Relaxed structures: NbPd5Al

One point defect at a time was put into NbPd5Al: Al vacancy; Pd-on-Al antisite; Al interstitial. The perfect cell has 28 atoms. Its lattice was held, and the atoms relaxed.

NbPd5Al (P4/mmm), relaxed in r2SCAN:
{"group": "P4/mmm", "cell": {"a": 3.979, "c": 6.884}, "sites": [["Al", "1d", 0.5, 0.5, 0.5], ["Nb", "1a", 0, 0, 0], ["Pd", "1c", 0.5, 0.5, 0], ["Pd", "4i", 0, 0.5, 0.2801]]}

NbPd5Al (P4/mmm), relaxed in PBEsol:
{"group": "P4/mmm", "cell": {"a": 3.955, "c": 6.85}, "sites": [["Al", "1d", 0.5, 0.5, 0.5], ["Nb", "1a", 0, 0, 0], ["Pd", "1c", 0.5, 0.5, 0], ["Pd", "4i", 0, 0.5, 0.2789]]}

A neutral Al vacancy in NbPd5Al (P4/mmm), 28-atom cell, relaxed in r2SCAN:
{"group": "I4/mmm", "cell": {"a": 7.957, "c": 13.768}, "sites": [["Al", "2a", 0, 0, 0], ["Al", "4c", 0, 0.5, 0], ["Nb", "8f", 0.25, 0.25, 0.25], ["Pd", "4d", 0, 0.5, 0.25], ["Pd", "4e", 0, 0, 0.2495], ["Pd", "16n", 0, 0.2451, 0.3904], ["Pd", "16n", 0, 0.2508, 0.1099]]}

A neutral Al vacancy in NbPd5Al (P4/mmm), 28-atom cell, relaxed in PBEsol:
{"group": "I4/mmm", "cell": {"a": 7.91, "c": 13.701}, "sites": [["Al", "2a", 0, 0, 0], ["Al", "4c", 0, 0.5, 0], ["Nb", "8f", 0.25, 0.25, 0.25], ["Pd", "4d", 0, 0.5, 0.25], ["Pd", "4e", 0, 0, 0.2497], ["Pd", "16n", 0, 0.2449, 0.3903], ["Pd", "16n", 0, 0.2508, 0.1104]]}

A neutral Pd-on-Al antisite in NbPd5Al (P4/mmm), 28-atom cell, relaxed in r2SCAN:
{"group": "I4/mmm", "cell": {"a": 7.957, "c": 13.768}, "sites": [["Al", "2a", 0, 0, 0], ["Al", "4c", 0, 0.5, 0], ["Nb", "8f", 0.25, 0.25, 0.25], ["Pd", "2b", 0, 0, 0.5], ["Pd", "4d", 0, 0.5, 0.25], ["Pd", "4e", 0, 0, 0.2489], ["Pd", "16n", 0, 0.2498, 0.1099], ["Pd", "16n", 0, 0.2537, 0.3841]]}

A neutral Pd-on-Al antisite in NbPd5Al (P4/mmm), 28-atom cell, relaxed in PBEsol:
{"group": "I4/mmm", "cell": {"a": 7.91, "c": 13.701}, "sites": [["Al", "2a", 0, 0, 0], ["Al", "4c", 0, 0.5, 0], ["Nb", "8f", 0.25, 0.25, 0.25], ["Pd", "2b", 0, 0, 0.5], ["Pd", "4d", 0, 0.5, 0.25], ["Pd", "4e", 0, 0, 0.249], ["Pd", "16n", 0, 0.2499, 0.1104], ["Pd", "16n", 0, 0.2533, 0.384]]}

A neutral Al interstitial in NbPd5Al (P4/mmm), 28-atom cell, relaxed in r2SCAN:
{"group": "I4/mmm", "cell": {"a": 7.957, "c": 13.768}, "sites": [["Al", "2a", 0, 0, 0], ["Al", "8h", 0.2486, 0.2486, 0.5], ["Nb", "4d", 0, 0.5, 0.25], ["Nb", "4e", 0, 0, 0.2501], ["Pd", "8f", 0.25, 0.25, 0.25], ["Pd", "16n", 0, 0.2471, 0.39], ["Pd", "16n", 0, 0.259, 0.1105]]}

A neutral Al interstitial in NbPd5Al (P4/mmm), 28-atom cell, relaxed in PBEsol:
{"group": "I4/mmm", "cell": {"a": 7.91, "c": 13.701}, "sites": [["Al", "2a", 0, 0, 0], ["Al", "8h", 0.2477, 0.2477, 0.5], ["Nb", "4d", 0, 0.5, 0.25], ["Nb", "4e", 0, 0, 0.2499], ["Pd", "8f", 0.25, 0.25, 0.25], ["Pd", "16n", 0, 0.2472, 0.3892], ["Pd", "16n", 0, 0.2587, 0.1109]]}
